Relaxed structures: Ta4WMo3

The Mo and W atoms of Ta4WMo3 were arranged in different patterns on the sites that they share. All patterns used one cell of 16 atoms with 8 of these sites, and the atoms and the lattice relaxed.

Ta4WMo3 (Pmmm), relaxed in r2SCAN (VASP):
{"group": "Pmmm", "cell": {"a": 3.221, "b": 4.56, "c": 9.103}, "sites": [["Mo", "1h", 0.5, 0.5, 0.5], ["Mo", "2s", 0.5, 0, 0.2496], ["Ta", "1a", 0, 0, 0], ["Ta", "1c", 0, 0, 0.5], ["Ta", "2r", 0, 0.5, 0.2511], ["W", "1f", 0.5, 0.5, 0]]}

Ta4WMo3 (Pmmm), relaxed in PBEsol (Quantum ESPRESSO):
{"group": "Pmmm", "cell": {"a": 3.194, "b": 4.523, "c": 9.033}, "sites": [["Mo", "1h", 0.5, 0.5, 0.5], ["Mo", "2s", 0.5, 0, 0.2498], ["Ta", "1a", 0, 0, 0], ["Ta", "1c", 0, 0, 0.5], ["Ta", "2r", 0, 0.5, 0.2512], ["W", "1f", 0.5, 0.5, 0]]}

Ta4WMo3 (Fmmm), relaxed in PBEsol (Quantum ESPRESSO):
{"group": "Fmmm", "cell": {"a": 6.39, "b": 9.048, "c": 18.063}, "sites": [["Mo", "8c", 0, 0.25, 0.25], ["Mo", "8h", 0, 0.249, 0], ["Mo", "8i", 0, 0, 0.3751], ["Ta", "8d", 0.25, 0, 0.25], ["Ta", "8g", 0.2489, 0, 0.5], ["Ta", "16j", 0.25, 0.25, 0.125], ["W", "8i", 0, 0, 0.1251]]}

Ta4WMo3 (C2/m), relaxed in PBEsol (Quantum ESPRESSO):
{"group": "C2/m", "cell": {"a": 9.049, "b": 6.39, "c": 10.101, "beta": 116.61}, "sites": [["Mo", "4i", 0.063, 0.5, 0.8751], ["Mo", "4i", 0.1872, 0, 0.6253], ["Mo", "4i", 0.1879, 0.5, 0.6249], ["Ta", "8j", 0.0628, 0.2506, 0.3756], ["Ta", "8j", 0.1879, 0.2506, 0.1257], ["W", "4i", 0.062, 0, 0.8752]]}
